Crystal record: Ga3Al3N5P (P3m1)

The starting structure is that of GaN (P6_3mc), with 1/6 of the N replaced by P and 1/2 of the Ga replaced by Al in one ordered arrangement.

Method
VASP relaxed the cell in PBE, with PBE PAW potentials (N, Al, P, Ga_d), a 520 eV cutoff, Gaussian smearing of 0.1 eV. A copy was also relaxed with the machine-learned potential PET-MAD-S 1.6.

Computing times, on virtual CPUs of a shared server
Method | k-points | One run
PBE (VASP) | 11×11×2 | 3.6 min on 1 CPU
PET-MAD-S 1.6 | n/a | under 1 s on 1 CPU
One run is the wall time to compute the 12-atom cell from scratch, at fixed geometry with those k-points, plus any analysis of its bands, orbitals and charges, which differs between methods.

The density of states is a broadened average over interpolated bands, and can be 20% or more from the value at the Fermi level itself. The formation energy's elemental references include orthorhombic P.

Structure
Trigonal, P3m1 (No. 156), with a = 3.266 Å, c = 16.189 Å
N 1a (0, 0, 0.3051), 1b (1/3, 2/3, 0.1436), 1a (0, 0, 0.6179), 1b (1/3, 2/3, 0.4669), 1b (1/3, 2/3, 0.7691)
Al 1a (0, 0, 0.4994), 1b (1/3, 2/3, 0.6506), 1a (0, 0, 0.8014)
P 1a (0, 0, 0.9490)
Ga 1a (0, 0, 0.1820), 1b (1/3, 2/3, 0.3431), 1b (1/3, 2/3, 0.0220)

Properties
Formation energy (eV/atom): PBE gives −0.733, PET-MAD-S 1.6 gives −0.952
Volume per atom (Å³): PBE gives 12.46, PET-MAD-S 1.6 gives 12.10
Bulk modulus (GPa): PET-MAD-S 1.6 gives 168
Density of states within 0.4 eV of E_F (states/eV per atom): PBE gives 0.05

It has no band gap in PBE.

Stability
At 0 K, PET-MAD-S 1.6 finds no imaginary vibration in a supercell of 48 atoms.